MgCd4O5 (I4/m)

The starting structure is a calculated one from the Alexandria database (agm006126066).

Method
Structure relaxed by HSE06 in our DFT code. Also run on that structure: r2SCAN+D3(BJ) (our DFT code). Relaxed separately: r2SCAN (our DFT code) and the machine-learned potential MACE-MPA-0.

Computing times, on virtual CPUs of a shared Intel Xeon server
Method | k-points | One run
HSE06 (our DFT code) | 8×8×8 | 65 s on 12 CPUs
HSE06 (VASP) | 4×4×4 | not given
r2SCAN (our DFT code) | 8×8×8 | 1.9 min on 1 CPU
r2SCAN+D3(BJ) (our DFT code) | 8×8×8 | 60 s on 1 CPU
HSE12 (our DFT code) | 4×4×4 | 84 s on 2 CPUs
MACE-MPA-0 | n/a | under 1 s on 1 CPU
One run is the wall time to compute the 10-atom cell from scratch, at fixed geometry with those k-points, plus any analysis of its bands, orbitals and charges, which differs between methods. Semilocal runs correct the energies, forces and stresses of HSE06 (VASP) and HSE12 (our DFT code) for a coarse k-mesh, and a single run's time leaves them out.

Structure
The crystal is tetragonal (I4/m). Its primitive cell in POSCAR format:
MgCd4O5
1.0
-3.6574 3.6574 2.3097
3.6574 -3.6574 2.3097
3.6574 3.6574 -2.3097
O Mg Cd
5 1 4
Direct
0.5 0.5 0
0.0874 0.7188 0.8061
0.9126 0.2812 0.1939
0.2812 0.0874 0.3686
0.7188 0.9126 0.6314
0 0 0
0.202 0.4016 0.6035
0.798 0.5984 0.3965
0.5984 0.202 0.8004
0.4016 0.798 0.1996

Properties
Property | Method and value
Band gap (eV) | HSE06 gives 1.33, r2SCAN gives 0.54, r2SCAN+D3(BJ) gives 0.54
Formation energy (eV/atom) | HSE06 gives −1.349, r2SCAN gives −1.553, MACE-MPA-0 gives −1.452
Volume per atom (Å³) | HSE06 gives 12.36, r2SCAN gives 12.37, MACE-MPA-0 gives 12.85
Bulk modulus (GPa) | MACE-MPA-0 gives 125
Shear modulus (GPa) | MACE-MPA-0 gives 49
Debye temperature from elasticity (K) | MACE-MPA-0 gives 372
Highest phonon at Γ (cm⁻¹) | MACE-MPA-0 gives 405

In HSE06 the gap is indirect; the conduction edge is mainly Cd s and O s. PBEsol in our DFT code disagrees on the band gap, giving 0.00 eV. The hybrid HSE12 in our DFT code disagrees on the band gap, giving 1.77 eV.

Stability
At 0 K, PBEsol in our DFT code finds no imaginary vibration at the zone centre.